Relaxed structures: AlI3O9

In AlI3O9, every Al atom was replaced by Sc, Ga or In. Each began in the structure of AlI3O9, and the atoms and the lattice relaxed within its symmetry.

AlI3O9 (P63), relaxed in PBEsol (our DFT code):
{"group": "P6_3", "cell": {"a": 8.931, "c": 5.169}, "sites": [["Al", "2b", "1/3", "2/3", 0.0868], ["I", "6c", 0.0231, 0.3368, 0.7159], ["O", "6c", 0.0519, 0.2174, 0.9743], ["O", "6c", 0.1284, 0.5545, 0.8801], ["O", "6c", 0.1967, 0.7165, 0.3137]]}

AlI3O9 (P63), relaxed in LDA (CP2K):
{"group": "P6_3", "cell": {"a": 8.79, "c": 4.991}, "sites": [["Al", "2b", "1/3", "2/3", 0.0921], ["I", "6c", 0.023, 0.336, 0.6926], ["O", "6c", 0.0589, 0.2157, 0.9775], ["O", "6c", 0.1261, 0.5663, 0.8848], ["O", "6c", 0.2035, 0.7241, 0.3274]]}

ScI3O9 (P63), relaxed in r2SCAN (our DFT code) (doubtful: this method may have relaxed the cell to another structure than the given one):
{"group": "P6_3", "cell": {"a": 9.659, "c": 5.133}, "sites": [["I", "6c", 0.0151, 0.325, 0.7264], ["O", "6c", 0.0379, 0.2186, 0.9921], ["O", "6c", 0.1276, 0.5295, 0.8537], ["O", "6c", 0.1824, 0.7092, 0.3149], ["Sc", "2b", "1/3", "2/3", 0.0773]]}

ScI3O9 (P63), relaxed in LDA (CP2K):
{"group": "P6_3", "cell": {"a": 9.427, "c": 4.782}, "sites": [["I", "6c", 0.0253, 0.3418, 0.6873], ["O", "6c", 0.0931, 0.2274, 0.9151], ["O", "6c", 0.1241, 0.5465, 0.8961], ["O", "6c", 0.1845, 0.7257, 0.3697], ["Sc", "2b", "1/3", "2/3", 0.1342]]}

GaI3O9 (P63), relaxed in PBEsol (our DFT code):
{"group": "P6_3", "cell": {"a": 9.056, "c": 5.211}, "sites": [["Ga", "2b", "1/3", "2/3", 0.089], ["I", "6c", 0.0232, 0.3383, 0.7165], ["O", "6c", 0.0597, 0.2226, 0.9666], ["O", "6c", 0.1237, 0.554, 0.8773], ["O", "6c", 0.1938, 0.7186, 0.3229]]}

InI3O9 (P63), relaxed in PBEsol (our DFT code) (doubtful):
{"group": "P6_3", "cell": {"a": 9.536, "c": 5.179}, "sites": [["I", "6c", 0.0222, 0.3405, 0.7157], ["In", "2b", "1/3", "2/3", 0.1041], ["O", "6c", 0.0776, 0.2347, 0.9434], ["O", "6c", 0.1174, 0.5444, 0.8732], ["O", "6c", 0.1821, 0.7208, 0.346]]}

InI3O9 (P63), relaxed in r2SCAN (our DFT code):
{"group": "P6_3", "cell": {"a": 9.615, "c": 5.294}, "sites": [["I", "6c", 0.0193, 0.3344, 0.7262], ["In", "2b", "1/3", "2/3", 0.0863], ["O", "6c", 0.0561, 0.2291, 0.9698], ["O", "6c", 0.1201, 0.5391, 0.8605], ["O", "6c", 0.1822, 0.714, 0.3276]]}

GaI3O9 (P63), held on the lattice of AlI3O9, relaxed in PBEsol (our DFT code):
{"group": "P6_3", "cell": {"a": 8.931, "c": 5.169}, "sites": [["Ga", "2b", "1/3", "2/3", 0.088], ["I", "6c", 0.0237, 0.3364, 0.7138], ["O", "6c", 0.0598, 0.2202, 0.9702], ["O", "6c", 0.1218, 0.5557, 0.8756], ["O", "6c", 0.1956, 0.7221, 0.324]]}

GaI3O9 (P63), held on the lattice of AlI3O9, relaxed in r2SCAN (our DFT code):
{"group": "P6_3", "cell": {"a": 9.019, "c": 5.245}, "sites": [["Ga", "2b", "1/3", "2/3", 0.0834], ["I", "6c", 0.0229, 0.3349, 0.7221], ["O", "6c", 0.0498, 0.219, 0.9775], ["O", "6c", 0.1253, 0.551, 0.8716], ["O", "6c", 0.1932, 0.7164, 0.314]]}
